Computed properties of CdBi2Te2Se2 (C2)

This crystal was modelled from CdIn2S2Se2 (C2) by replacing S by Te, then replacing In by Bi.

Method
We optimised the atoms and lattice with plane-wave HSE06 in our DFT code, keeping the symmetry. For comparison we relaxed it with r2SCAN (our DFT code) and the machine-learned potential PET-OMat-S.

Computing times, on virtual CPUs of a shared Intel Xeon server
Method | k-points | One run
HSE06 (our DFT code) | 3×3×3 | 2.2 min on 1 CPU
r2SCAN (our DFT code) | 5×5×6 | 3.1 min on 1 CPU
mBJ (VASP) | 5×5×6 | not given
r2SCAN-L (VASP) | 5×5×6 | not given
HSE12 (VASP) | 3×3×4 | not given
PET-OMat-S | n/a | under 1 s on 1 CPU
One run is the wall time to compute the 7-atom cell from scratch, at fixed geometry with those k-points, plus any analysis of its bands, orbitals and charges, which differs between methods. Semilocal runs correct the energies, forces and stresses of HSE06 (our DFT code) for a coarse k-mesh, and a single run's time leaves them out.

The cell's proportions changed by 80% as it relaxed. Spin-orbit coupling is left out of the properties listed below, though the crystal holds Bi and Te. The HSE06 k-mesh is coarse, which can put its gap about 0.05 eV off.

Properties
Method | Band gap (eV) | Formation energy (eV/atom) | Volume per atom (Å³) | Bulk modulus (GPa)
HSE06 | 0.75 | −0.261 | 32.02 | n/a
r2SCAN | 0.53 | −0.283 | 32.09 | n/a
PET-OMat-S | n/a | −0.216 | 33.05 | 20

In HSE06 the gap is indirect. Local-orbital LDA in the program CP2K disagrees on the band gap, giving 0.09 eV. PBEsol in our DFT code disagrees on the band gap, giving 0.15 eV.

Stability
At 0 K, HSE06 finds no imaginary vibration at the zone centre, though PET-OMat-S finds a vibration that is very soft or unstable.

Structure
The crystal is monoclinic (C2). Its primitive cell in JSON:
{"lattice_angstrom": [[4.3509, -4.5886, 0.0023], [4.3509, 4.5886, 0.0023], [-4.3285, 0.0, 5.6118]], "species": ["Te", "Te", "Se", "Se", "Cd", "Bi", "Bi"], "fractional": [[0.0658, 0.3946, 0.9489], [0.6054, 0.9342, 0.0511], [0.8744, 0.6435, 0.5169], [0.3565, 0.1256, 0.4831], [0.0355, 0.9645, 0.0], [0.5514, 0.4486, 0.0], [0.2913, 0.7087, 0.5]]}